Relaxed structures: Al2O3

In Al2O3, one Al atom in 12 (4-fold site) was replaced by Si or Zr. All runs used one cell of 30 atoms, in which the atoms and the lattice relaxed.

Si substituting for Al (4-fold site) in Al2O3 (C2/m), 1 in 12, relaxed in PBE (VASP):
30
Lattice="-1.3929 -2.9414 5.5354 -4.6193 -1.4745 -5.5354 6.0128 -4.4167 -0.0044" pbc="T T T"
O 0.935 -4.421 -4.103
Al -3.144 -2.96 -3.76
O -1.293 -2.941 -3.096
O 2.711 -5.885 -2.395
O -3.304 -4.412 -2.381
Al -1.424 -4.439 -1.761
Al -1.427 -1.475 -1.762
O 0.437 -7.355 -1.458
O 0.431 -4.405 -1.419
Al 1.381 -5.881 -1.135
Al -4.642 -4.42 -1.13
Al 1.406 -2.947 -1.124
O 4.292 -4.418 -0.651
O -1.744 -5.88 -0.604
O -1.739 -2.947 -0.529
O 1.7 -5.873 0.615
O -4.323 -4.435 0.621
O 1.782 -2.941 0.619
Al -1.4 -5.876 1.136
Al 4.614 -4.429 1.101
Si -1.404 -2.946 1.114
O -0.482 -4.317 1.415
O -0.485 -1.571 1.403
Al 1.407 -7.36 1.738
Al 1.483 -4.404 1.765
O -2.639 -2.952 2.304
O 3.331 -4.418 2.4
O 1.319 -5.895 3.129
Al 3.188 -5.858 3.789
O -0.958 -4.429 4.094
